Relaxed structures: BaAg2TiSe4

Biaxial strain was applied to BaAg2TiSe4 in the (001) plane. Positive strain is tensile. Indices refer to the conventional cell of the ordered crystal (I222). The atoms and the rest of the lattice relaxed, so that the only stress is the imposed one.

BaAg2TiSe4 (I222), -2% biaxial strain in the (001) plane, relaxed in PBEsol (VASP):
{"group": "I222", "cell": {"a": 6.482, "b": 7.338, "c": 8.583}, "sites": [["Ag", "4j", 0, 0.5, 0.1635], ["Ba", "2a", 0, 0, 0], ["Se", "8k", 0.1858, 0.2029, 0.6675], ["Ti", "2c", 0, 0, 0.5]]}

BaAg2TiSe4 (I222), -1% biaxial strain in the (001) plane, relaxed in PBEsol (VASP):
{"group": "I222", "cell": {"a": 6.548, "b": 7.413, "c": 8.478}, "sites": [["Ag", "4j", 0, 0.5, 0.166], ["Ba", "2a", 0, 0, 0], ["Se", "8k", 0.1876, 0.2003, 0.6681], ["Ti", "2c", 0, 0, 0.5]]}

BaAg2TiSe4 (I222), +1% biaxial strain in the (001) plane, relaxed in PBEsol (VASP):
{"group": "I222", "cell": {"a": 6.68, "b": 7.563, "c": 8.307}, "sites": [["Ag", "4j", 0, 0.5, 0.1703], ["Ba", "2a", 0, 0, 0], ["Se", "8k", 0.1909, 0.195, 0.6691], ["Ti", "2c", 0, 0, 0.5]]}

BaAg2TiSe4 (I222), +2% biaxial strain in the (001) plane, relaxed in PBEsol (VASP):
{"group": "I222", "cell": {"a": 6.746, "b": 7.638, "c": 8.238}, "sites": [["Ag", "4j", 0, 0.5, 0.172], ["Ba", "2a", 0, 0, 0], ["Se", "8k", 0.1924, 0.1923, 0.6695], ["Ti", "2c", 0, 0, 0.5]]}

BaAg2TiSe4 (I222), +2% biaxial strain in the (001) plane, other dimensions held, relaxed in PBEsol (VASP):
{"group": "I222", "cell": {"a": 6.746, "b": 7.638, "c": 8.386}, "sites": [["Ag", "4j", 0, 0.5, 0.1692], ["Ba", "2a", 0, 0, 0], ["Se", "8k", 0.192, 0.1912, 0.6686], ["Ti", "2c", 0, 0, 0.5]]}
